Relaxed structures: FeCoPd2

One point defect at a time was put into FeCoPd2: Fe vacancy; Co-on-Fe antisite; Pd vacancy. The perfect cell has 32 atoms. Its lattice was held, and the atoms relaxed.

FeCoPd2 (I4/mmm), spin-polarized, relaxed in r2SCAN:
{"group": "I4/mmm", "cell": {"a": 3.792, "c": 7.471}, "sites": [["Co", "2a", 0, 0, 0], ["Fe", "2b", 0, 0, 0.5], ["Pd", "4d", 0, 0.5, 0.25]]}

A neutral Fe vacancy in FeCoPd2 (I4/mmm), 32-atom cell, spin-polarized, relaxed in r2SCAN:
{"group": "I4/mmm", "cell": {"a": 7.585, "c": 14.941}, "sites": [["Co", "4d", 0, 0.5, 0.25], ["Co", "4e", 0, 0, 0.2526], ["Co", "8h", 0.2413, 0.2413, 0], ["Fe", "2a", 0, 0, 0], ["Fe", "4c", 0, 0.5, 0], ["Fe", "8f", 0.25, 0.25, 0.25], ["Pd", "16n", 0, 0.2482, 0.3786], ["Pd", "16n", 0, 0.2499, 0.1272]]}

A neutral Fe vacancy in FeCoPd2 (I4/mmm), 32-atom cell, spin-polarized, relaxed in PBEsol:
{"group": "I4/mmm", "cell": {"a": 7.468, "c": 14.869}, "sites": [["Co", "4d", 0, 0.5, 0.25], ["Co", "4e", 0, 0, 0.2529], ["Co", "8h", 0.2426, 0.2426, 0], ["Fe", "2a", 0, 0, 0], ["Fe", "4c", 0, 0.5, 0], ["Fe", "8f", 0.25, 0.25, 0.25], ["Pd", "16n", 0, 0.2483, 0.3783], ["Pd", "16n", 0, 0.2501, 0.1268]]}

A neutral Co-on-Fe antisite in FeCoPd2 (I4/mmm), 32-atom cell, spin-polarized, relaxed in r2SCAN:
{"group": "I4/mmm", "cell": {"a": 7.585, "c": 14.941}, "sites": [["Co", "2b", 0, 0, 0.5], ["Co", "4d", 0, 0.5, 0.25], ["Co", "4e", 0, 0, 0.2497], ["Co", "8h", 0.2492, 0.2492, 0.5], ["Fe", "2a", 0, 0, 0], ["Fe", "4c", 0, 0.5, 0], ["Fe", "8f", 0.25, 0.25, 0.25], ["Pd", "16n", 0, 0.2494, 0.3749], ["Pd", "16n", 0, 0.2501, 0.1247]]}

A neutral Co-on-Fe antisite in FeCoPd2 (I4/mmm), 32-atom cell, spin-polarized, relaxed in PBEsol:
{"group": "I4/mmm", "cell": {"a": 7.468, "c": 14.869}, "sites": [["Co", "2b", 0, 0, 0.5], ["Co", "4d", 0, 0.5, 0.25], ["Co", "4e", 0, 0, 0.2495], ["Co", "8h", 0.2478, 0.2478, 0.5], ["Fe", "2a", 0, 0, 0], ["Fe", "4c", 0, 0.5, 0], ["Fe", "8f", 0.25, 0.25, 0.25], ["Pd", "16n", 0, 0.2494, 0.375], ["Pd", "16n", 0, 0.25, 0.1246]]}

A neutral Pd vacancy in FeCoPd2 (I4/mmm), 32-atom cell, spin-polarized, relaxed in r2SCAN:
{"group": "I-4m2", "cell": {"a": 7.585, "c": 14.941}, "sites": [["Co", "8i", 0, 0.249, 0.3742], ["Co", "8i", 0, 0.2593, 0.8734], ["Fe", "8i", 0, 0.25, 0.1261], ["Fe", "8i", 0, 0.2524, 0.6256], ["Pd", "2a", 0, 0, 0], ["Pd", "2b", 0, 0, 0.5], ["Pd", "2c", 0, 0.5, 0.25], ["Pd", "4e", 0, 0, 0.2503], ["Pd", "4f", 0, 0.5, 0.0027], ["Pd", "8g", 0.2491, 0.2491, 0], ["Pd", "8h", 0.2427, 0.2573, 0.75]]}

A neutral Pd vacancy in FeCoPd2 (I4/mmm), 32-atom cell, spin-polarized, relaxed in PBEsol:
{"group": "I-4m2", "cell": {"a": 7.468, "c": 14.869}, "sites": [["Co", "8i", 0, 0.2495, 0.3742], ["Co", "8i", 0, 0.2548, 0.8738], ["Fe", "8i", 0, 0.2513, 0.1256], ["Fe", "8i", 0, 0.2574, 0.6267], ["Pd", "2a", 0, 0, 0], ["Pd", "2b", 0, 0, 0.5], ["Pd", "2c", 0, 0.5, 0.25], ["Pd", "4e", 0, 0, 0.2496], ["Pd", "4f", 0, 0.5, 0.0005], ["Pd", "8g", 0.2498, 0.2498, 0.5], ["Pd", "8h", 0.2432, 0.2567, 0.75]]}
